Relaxed structures: CuCd6InO8

One point defect at a time was put into CuCd6InO8: O vacancy (next to 3 Cd and 1 Cu); Li interstitial. The perfect cell has 32 atoms. Its lattice was held, and the atoms relaxed.

CuCd6InO8 (P-42m), spin-polarized, relaxed in PBEsol:
{"group": "P-42m", "cell": {"a": 5.023, "c": 9.812}, "sites": [["Cd", "1b", 0.5, 0.5, 0.5], ["Cd", "1d", 0.5, 0.5, 0], ["Cd", "4m", 0, 0.5, 0.2622], ["Cu", "1c", 0, 0, 0.5], ["In", "1a", 0, 0, 0], ["O", "4n", 0.233, 0.233, 0.614], ["O", "4n", 0.2403, 0.2403, 0.1218]]}

A neutral O vacancy (next to 3 Cd and 1 Cu) in CuCd6InO8 (P-42m), 32-atom cell, spin-polarized, relaxed in PBEsol:
31
Lattice="5.0235 5.0235 0 5.0235 -5.0235 0 -5.0235 0 -9.8116" pbc="T T T"
In 0.04 -4.984 -9.71
Cd 2.49 -2.534 -9.725
O 1.149 -1.214 -8.567
O -1.214 1.149 -8.567
O 3.839 1.274 -8.544
O 1.274 3.839 -8.544
Cd 2.495 0.026 -7.217
Cd 0.026 2.495 -7.217
Cd -0.158 -2.305 -7.024
Cd -2.305 -0.158 -7.024
O 1.194 -3.83 -6.154
O 3.848 -1.176 -6.024
O 1.178 1.178 -5.956
Cu -0.162 -0.162 -5.091
Cd 2.66 2.66 -5.06
Cu 5.063 0.039 -5.028
Cd 2.491 -2.532 -4.926
O 3.819 -3.922 -3.842
O 1.101 -1.204 -3.842
O 6.243 -1.178 -3.848
O 3.846 1.219 -3.848
Cd 5.049 -2.558 -2.683
Cd 2.466 0.025 -2.683
Cd 7.547 -0.043 -2.535
Cd 4.981 2.523 -2.535
O 3.808 -1.216 -1.287
O 1.207 1.207 -1.195
O 6.225 1.202 -1.178
O 3.83 3.83 -1.083
Cd 2.53 -2.493 0
In 4.99 -0.034 -0.021

A neutral O vacancy (next to 3 Cd and 1 Cu) in CuCd6InO8 (P-42m), 32-atom cell, spin-polarized, relaxed in r2SCAN (doubtful: it relaxed to a cell whose proportions differ from the given one's by over 8%):
31
Lattice="5.1683 5.1683 0 5.1683 -5.1683 0 -5.1683 0 -9.3173" pbc="T T T"
In 0.046 -5.123 -9.221
Cd 2.557 -2.611 -9.233
O 1.194 -1.239 -8.139
O -1.239 1.194 -8.139
O 3.957 1.299 -8.11
O 1.299 3.957 -8.11
Cd 2.565 0.025 -6.817
Cd 0.025 2.565 -6.817
Cd -0.14 -2.377 -6.656
Cd -2.377 -0.14 -6.656
O 1.236 -3.932 -5.813
O 3.929 -1.239 -5.665
O 1.234 1.234 -5.627
Cu -0.215 -0.215 -4.833
Cu 5.2 0.032 -4.813
Cd 2.743 2.743 -4.843
Cd 2.547 -2.621 -4.626
O 6.436 -1.211 -3.704
O 3.957 1.267 -3.704
O 3.926 -4.039 -3.646
O 1.13 -1.242 -3.646
Cd 5.206 -2.627 -2.598
Cd 2.541 0.038 -2.598
Cd 7.758 -0.052 -2.405
Cd 5.117 2.589 -2.405
O 3.928 -1.24 -1.241
O 1.242 1.242 -1.148
O 6.405 1.236 -1.109
O 3.943 3.943 -1.01
Cd 2.613 -2.556 -0.002
In 5.136 -0.033 -0.024

A neutral Li interstitial in CuCd6InO8 (P-42m), 32-atom cell, spin-polarized, relaxed in PBEsol:
33
Lattice="5.0235 5.0235 0 5.0235 -5.0235 0 -5.0235 0 -9.8116" pbc="T T T"
In 4.973 0 -9.767
Cd 2.414 2.577 -9.78
O 1.082 -1.19 -8.713
O 3.73 1.24 -8.658
O -1.165 1.34 -8.59
O 1.142 3.846 -8.535
Cd 2.448 -0.069 -7.443
Cd -0.163 -2.43 -7.309
Cd -2.507 0.092 -7.336
Cd 0.023 2.555 -7.06
O 1.111 -3.73 -6.196
O 3.685 -1.152 -6.044
O -1.219 -1.067 -6.03
O 1.489 1.285 -5.981
Cu 0.054 0.183 -5.334
Cd 2.533 -2.64 -4.892
Li 2.859 0.107 -4.888
Cu 5.738 0.093 -4.859
Cd 2.471 2.844 -4.746
O 1.374 -1.061 -3.871
O 3.945 -3.938 -3.841
O 3.624 1.336 -3.669
O 6.059 -1.1 -3.491
Cd 5.08 2.63 -2.771
Cd 4.813 -2.52 -2.485
Cd 7.577 0.12 -2.488
Cd 2.394 0.118 -2.356
O 6.18 1.334 -1.249
O 3.852 3.828 -1.238
O 3.725 -1.13 -1.118
O 1.089 1.32 -1.08
In 4.982 0.13 -0.057
Cd 7.544 -2.438 -0.015
